Relaxed structures: NiCuAl3

Films of NiCuAl3 with (11-20) faces were cut to different thicknesses. Each has the bulk's composition, and bare surfaces. The in-plane lattice was held at the bulk's, and all atoms relaxed.

The (11-20) surface of NiCuAl3 (R3m), 4.2 Å film, relaxed in r2SCAN:
15
Lattice="10.2796 0.0102 0 -0.7459 4.7223 0 0 0 15.7671" pbc="T T F"
Al 8.394 0.39 6.438
Al 5.554 3.36 6.441
Al 1.253 4.283 6.488
Cu 3.806 1.473 6.647
Ni -0.314 2.315 6.652
Al 5.954 0.978 7.884
Al 1.672 1.903 7.884
Al 7.978 2.786 7.884
Cu 3.445 3.862 7.884
Ni -0.723 4.668 7.884
Cu 3.806 1.473 9.12
Ni -0.314 2.315 9.115
Al 8.394 0.39 9.329
Al 5.554 3.36 9.326
Al 1.253 4.283 9.279

The (11-20) surface of NiCuAl3 (R3m), 4.2 Å film, relaxed in PBEsol:
15
Lattice="10.239 -0.0003 0 -0.7477 4.7343 0 0 0 15.7671" pbc="T T F"
Al 8.378 0.402 6.415
Al 5.519 3.348 6.422
Al 1.237 4.289 6.466
Cu 3.792 1.453 6.65
Ni -0.318 2.337 6.663
Al 5.932 0.96 7.884
Al 1.668 1.901 7.884
Al 7.935 2.805 7.884
Cu 3.425 3.85 7.884
Ni -0.723 4.698 7.884
Cu 3.792 1.453 9.117
Ni -0.318 2.337 9.104
Al 5.519 3.348 9.345
Al 1.237 4.289 9.301
Al 8.378 0.402 9.352

The (11-20) surface of NiCuAl3 (R3m), 4.2 Å film, relaxed in r2SCAN+rVV10:
15
Lattice="10.2642 0.012 0 -0.7439 4.71 0 0 0 15.7671" pbc="T T F"
Al 8.386 0.39 6.433
Al 5.543 3.351 6.436
Al 1.252 4.274 6.482
Cu 3.8 1.468 6.649
Ni -0.313 2.312 6.654
Al 5.944 0.975 7.884
Al 1.671 1.9 7.884
Al 7.965 2.779 7.884
Cu 3.439 3.851 7.884
Ni -0.72 4.657 7.884
Cu 3.8 1.468 9.119
Ni -0.313 2.312 9.113
Al 8.386 0.39 9.334
Al 5.543 3.351 9.331
Al 1.252 4.274 9.285

The (11-20) surface of NiCuAl3 (R3m), 5.5 Å film, relaxed in r2SCAN:
20
Lattice="10.2796 0.0102 0 -0.7459 4.7223 0 0 0 17.1507" pbc="T T F"
Al 8.382 0.462 6.444
Al 5.582 3.328 6.453
Al 1.26 4.256 6.534
Cu 3.823 1.42 6.767
Ni -0.339 2.368 6.758
Cu 3.464 3.793 7.74
Al 5.965 0.939 7.832
Al 1.664 1.879 7.837
Ni -0.721 4.711 7.827
Al 7.938 2.858 7.853
Al 8.311 0.497 9.298
Ni -0.348 2.35 9.324
Al 5.592 3.3 9.319
Al 1.291 4.24 9.314
Cu 3.836 1.432 9.411
Ni 0.034 0.007 10.392
Cu 3.45 3.781 10.383
Al 1.633 1.895 10.617
Al 5.955 0.967 10.698
Al 8.009 2.823 10.706

The (11-20) surface of NiCuAl3 (R3m), 5.5 Å film, relaxed in PBEsol:
20
Lattice="10.239 -0.0003 0 -0.7477 4.7343 0 0 0 17.1507" pbc="T T F"
Al 8.362 0.481 6.417
Al 5.551 3.312 6.434
Al 1.244 4.26 6.51
Cu 3.807 1.399 6.786
Ni -0.342 2.388 6.786
Cu 3.446 3.78 7.732
Ni 0.024 0.007 7.825
Al 5.942 0.912 7.831
Al 1.662 1.879 7.844
Al 7.896 2.886 7.857
Al 8.27 0.519 9.294
Ni -0.349 2.374 9.325
Al 5.568 3.279 9.319
Al 1.288 4.246 9.307
Cu 3.819 1.413 9.419
Ni 0.032 0.021 10.365
Cu 3.433 3.766 10.365
Al 1.618 1.893 10.641
Al 5.925 0.944 10.717
Al 7.988 2.848 10.733

The (11-20) surface of NiCuAl3 (R3m), 5.5 Å film, relaxed in r2SCAN+rVV10:
20
Lattice="10.2642 0.012 0 -0.7439 4.71 0 0 0 17.1507" pbc="T T F"
Al 8.372 0.463 6.441
Al 5.57 3.319 6.45
Al 1.259 4.246 6.529
Cu 3.817 1.416 6.771
Ni -0.337 2.362 6.764
Cu 3.458 3.784 7.748
Al 5.957 0.936 7.833
Al 1.664 1.875 7.841
Ni -0.718 4.698 7.83
Al 7.924 2.853 7.855
Al 8.296 0.498 9.296
Ni -0.347 2.343 9.32
Al 5.585 3.291 9.317
Al 1.292 4.23 9.31
Cu 3.83 1.429 9.403
Ni 0.035 0.007 10.386
Cu 3.445 3.771 10.38
Al 1.631 1.891 10.622
Al 5.942 0.964 10.701
Al 8 2.818 10.71

The (11-20) surface of NiCuAl3 (R3m), 6.9 Å film, relaxed in r2SCAN:
25
Lattice="10.2796 0.0102 0 -0.7459 4.7223 0 0 0 18.5343" pbc="T T F"
Al 8.436 0.512 6.465
Al 5.538 3.264 6.482
Al 1.267 4.271 6.48
Cu 3.808 1.411 6.731
Ni -0.328 2.403 6.765
Al 5.971 0.912 7.802
Al 7.937 2.884 7.845
Cu 3.444 3.785 7.815
Ni 0.034 0.003 7.878
Al 1.67 1.877 7.852
Al 8.36 0.542 9.267
Cu 3.843 1.343 9.267
Ni -0.339 2.384 9.267
Al 5.525 3.267 9.267
Al 1.277 4.229 9.267
Ni 0.034 0.003 10.656
Al 5.971 0.912 10.733
Al 1.67 1.877 10.682
Al 7.937 2.884 10.69
Cu 3.444 3.785 10.719
Cu 3.808 1.411 11.803
Ni -0.328 2.403 11.769
Al 8.436 0.512 12.069
Al 5.538 3.264 12.052
Al 1.267 4.271 12.054

The (11-20) surface of NiCuAl3 (R3m), 6.9 Å film, relaxed in PBEsol:
25
Lattice="10.239 -0.0003 0 -0.7477 4.7343 0 0 0 18.5343" pbc="T T F"
Al 8.431 0.527 6.435
Al 5.501 3.245 6.463
Al 1.246 4.281 6.455
Cu 3.79 1.395 6.742
Ni -0.328 2.427 6.781
Al 5.951 0.887 7.792
Al 7.896 2.904 7.842
Cu 3.42 3.78 7.805
Ni 0.037 0.016 7.888
Al 1.666 1.88 7.851
Al 8.328 0.552 9.267
Cu 3.834 1.312 9.267
Ni -0.342 2.403 9.267
Al 5.478 3.252 9.267
Al 1.273 4.235 9.267
Ni 0.037 0.016 10.646
Al 5.951 0.887 10.742
Al 1.666 1.88 10.683
Al 7.896 2.904 10.692
Cu 3.42 3.78 10.729
Cu 3.79 1.395 11.793
Ni -0.328 2.427 11.753
Al 8.431 0.527 12.099
Al 5.501 3.245 12.072
Al 1.246 4.281 12.079

The (11-20) surface of NiCuAl3 (R3m), 6.9 Å film, relaxed in r2SCAN+rVV10:
25
Lattice="10.2642 0.012 0 -0.7439 4.71 0 0 0 18.5343" pbc="T T F"
Al 8.427 0.511 6.46
Al 5.525 3.257 6.477
Al 1.265 4.261 6.478
Cu 3.802 1.405 6.738
Ni -0.326 2.397 6.772
Al 5.963 0.911 7.804
Al 7.924 2.877 7.847
Cu 3.44 3.775 7.829
Ni 0.034 0.003 7.885
Al 1.669 1.873 7.855
Al 8.345 0.541 9.267
Cu 3.837 1.347 9.267
Ni -0.338 2.378 9.267
Al 5.521 3.261 9.267
Al 1.278 4.219 9.267
Ni 0.034 0.003 10.649
Al 5.963 0.911 10.73
Al 1.669 1.873 10.679
Al 7.924 2.877 10.688
Cu 3.44 3.775 10.705
Cu 3.802 1.405 11.797
Ni -0.326 2.397 11.762
Al 8.427 0.511 12.075
Al 5.525 3.257 12.057
Al 1.265 4.261 12.056

The (11-20) surface of NiCuAl3 (R3m), 8.3 Å film, relaxed in r2SCAN:
30
Lattice="10.2796 0.0102 0 -0.7459 4.7223 0 0 0 19.9178" pbc="T T F"
Al 8.427 0.506 6.469
Al 5.541 3.284 6.474
Al 1.265 4.272 6.537
Cu 3.807 1.432 6.751
Ni -0.308 2.384 6.801
Al 5.972 0.916 7.768
Al 7.945 2.882 7.823
Cu 3.451 3.812 7.848
Al 1.683 1.877 7.882
Ni -0.715 4.718 7.903
Al 8.333 0.544 9.262
Cu 3.834 1.351 9.327
Ni -0.352 2.376 9.325
Al 5.552 3.259 9.267
Al 1.276 4.228 9.283
Ni 0.021 0.015 10.593
Al 1.649 1.867 10.635
Cu 3.461 3.712 10.591
Al 5.925 0.897 10.651
Al 7.96 2.905 10.656
Ni -0.342 2.357 12.015
Al 1.31 4.239 12.035
Al 8.318 0.521 12.094
Cu 3.824 1.451 12.07
Al 5.599 3.277 12.15
Ni 0.065 0.023 13.117
Cu 3.434 3.793 13.167
Al 5.914 0.922 13.443
Al 1.638 1.911 13.381
Al 8.055 2.867 13.449

The (11-20) surface of NiCuAl3 (R3m), 8.3 Å film, relaxed in PBEsol:
30
Lattice="10.239 -0.0003 0 -0.7477 4.7343 0 0 0 19.9178" pbc="T T F"
Al 8.415 0.522 6.445
Al 5.503 3.266 6.456
Al 1.253 4.282 6.515
Cu 3.79 1.411 6.761
Ni -0.309 2.409 6.818
Al 5.951 0.893 7.755
Al 7.903 2.901 7.82
Cu 3.431 3.804 7.849
Ni 0.034 0.009 7.908
Al 1.679 1.879 7.879
Al 8.301 0.552 9.257
Cu 3.817 1.337 9.328
Ni -0.353 2.393 9.328
Al 5.518 3.243 9.263
Al 1.269 4.236 9.28
Ni 0.021 0.026 10.59
Al 1.643 1.869 10.638
Cu 3.443 3.704 10.59
Al 5.892 0.876 10.655
Al 7.927 2.919 10.661
Ni -0.34 2.377 12.01
Al 1.305 4.247 12.039
Al 8.276 0.534 12.098
Cu 3.804 1.437 12.068
Al 5.577 3.261 12.163
Ni 0.065 0.041 13.1
Cu 3.416 3.779 13.157
Al 1.627 1.914 13.402
Al 5.877 0.899 13.462
Al 8.041 2.889 13.473

The (11-20) surface of NiCuAl3 (R3m), 8.3 Å film, relaxed in r2SCAN+rVV10:
30
Lattice="10.2642 0.012 0 -0.7439 4.71 0 0 0 19.9178" pbc="T T F"
Al 8.419 0.505 6.465
Al 5.529 3.275 6.471
Al 1.265 4.263 6.531
Cu 3.8 1.426 6.758
Ni -0.307 2.379 6.806
Al 5.962 0.914 7.771
Al 7.932 2.876 7.827
Al 1.681 1.874 7.887
Cu 3.446 3.8 7.861
Ni -0.713 4.707 7.91
Al 8.321 0.543 9.262
Cu 3.828 1.35 9.327
Ni -0.35 2.371 9.325
Al 5.544 3.251 9.267
Al 1.277 4.218 9.28
Ni 0.022 0.016 10.593
Al 1.649 1.863 10.638
Cu 3.456 3.705 10.591
Al 5.916 0.896 10.651
Al 7.949 2.898 10.656
Ni -0.341 2.352 12.008
Al 1.309 4.229 12.03
Al 8.304 0.52 12.091
Cu 3.818 1.445 12.057
Al 5.591 3.269 12.147
Ni 0.065 0.024 13.111
Cu 3.428 3.781 13.16
Al 5.901 0.92 13.447
Al 1.637 1.908 13.386
Al 8.047 2.86 13.453
